Computed properties of BaSnO2 (R3m)

This crystal was derived from BaHfO2 (R3m; itself made from GdO by substitution) by replacing Hf by Sn.

VASP relaxed the cell in PBE, with PBE PAW potentials (O, Sn_d, Ba_sv), a 520 eV cutoff, Gaussian smearing of 0.1 eV. That geometry also served for r2SCAN (VASP). A copy was also relaxed with the machine-learned potential SevenNet-0.

Computing times, on virtual CPUs of a shared server
Method | k-points | One run
PBE (VASP) | 11×11×11 | 2.4 min on 1 CPU
r2SCAN (VASP) | 11×11×11 | 5.4 min on 1 CPU
SevenNet-0 | n/a | under 1 s on 1 CPU
One run is the wall time to compute the 4-atom cell from scratch, at fixed geometry with those k-points, plus any analysis of its bands, orbitals and charges, which differs between methods.

The cell's proportions changed by 38% as it relaxed. A machine-learned potential finds that this structure, once disturbed, distorts and gains at least 124 meV per atom. In PBE, the conduction edge lies off the points of symmetry and was only roughly located, which at times puts the electron mass 10% or more off. In PBE, the valence edge lies off the points of symmetry and was only roughly located, which at times puts the hole mass 10% or more off.

The crystal is trigonal (R3m). Its primitive cell in extended XYZ format, in Å:
4
Lattice="2.1087 3.6524 0 -2.1087 3.6524 0 0 -2.4349 5.6746" pbc="T T T"
O 0 4.87 3.023
O 0 2.435 0.967
Ba 0 0 0.093
Sn 0 2.435 3.01

Ba has 4 O at 2.59 to 2.75 Å; Sn has 4 O at 2.04 to 2.43 Å.

At 0 K, SevenNet-0 finds it unstable against strain.

Property | PBE | SevenNet-0 | r2SCAN
Band gap (eV) | 1.79 | n/a | 2.00
Formation energy (eV/atom) | −1.811 | −1.841 | n/a
Volume per atom (Å³) | 21.85 | 21.89 | n/a
Harmonic-mean electron mass (m_e) | 1.112 | n/a | 1.079
Harmonic-mean hole mass (m_e) | 1.12 | n/a | 1.10

In PBE the gap is indirect; the valence edge is mainly O p; the conduction edge is mainly O p and Sn p.